Computed properties of La2BiSb2 (Immm)

La2BiSb2 was derived from Ba2BiSb2 (Immm) by replacing Ba by La.

Structure relaxed by PBEsol in our DFT code. Relaxed separately: the hybrid HSE06 (our DFT code), the machine-learned potential MACE-MPA-0 and r2SCAN (our DFT code).

Computing times, on virtual CPUs of a shared AMD EPYC server
Method | k-points | One run
PBEsol (our DFT code) | 9×9×9 | 46 s on 1 CPU
r2SCAN (our DFT code) | 9×9×9 | 53 s on 1 CPU
TM (VASP) | 9×9×9 | not given
HSE06 (our DFT code) | 7×7×7 | 45 s on 6 CPUs
MACE-MPA-0 | n/a | under 1 s on 1 CPU
One run is the wall time to compute the 5-atom cell from scratch, at fixed geometry with those k-points, plus any analysis of its bands, orbitals and charges, which differs between methods.

The cell's proportions changed by 22% as it relaxed. HSE06 tends to make a metal's bands too wide and its moments too large, so a GGA is often nearer to measurement. The density of states is a broadened average over interpolated bands, and can be 20% or more from the value at the Fermi level itself.

Property | Method and value
Formation energy (eV/atom) | PBEsol gives −0.955, HSE06 gives −1.097, MACE-MPA-0 gives −0.937, r2SCAN gives −1.090
Volume per atom (Å³) | PBEsol gives 30.68, HSE06 gives 31.65, MACE-MPA-0 gives 32.41, r2SCAN gives 32.21
Bulk modulus (GPa) | PBEsol gives 60, MACE-MPA-0 gives 47, r2SCAN gives 56
Density of states at E_F (states/eV per atom) | PBEsol gives 0.59, HSE06 gives 0.45, r2SCAN gives 0.51
Shear modulus (GPa) | PBEsol gives 30, MACE-MPA-0 gives 24, r2SCAN gives 27
Debye temperature from elasticity (K) | PBEsol gives 208, MACE-MPA-0 gives 188, r2SCAN gives 198
Highest phonon at Γ (cm⁻¹) | PBEsol gives 147, HSE06 gives 146, MACE-MPA-0 gives 118, r2SCAN gives 141

It has no band gap in PBEsol. It has none in HSE06 either.

At 0 K, PBEsol finds no imaginary vibration at the zone centre.

The crystal is orthorhombic (Immm). Its primitive cell in extended XYZ format, in Å:
5
Lattice="-2.2255 3.9876 4.322 2.2255 -3.9876 4.322 2.2255 3.9876 -4.322" pbc="T T T"
Sb 0 2.377 0
Sb 0 5.598 0
La 0 0 2.385
La 0 0 6.259
Bi 2.225 0 0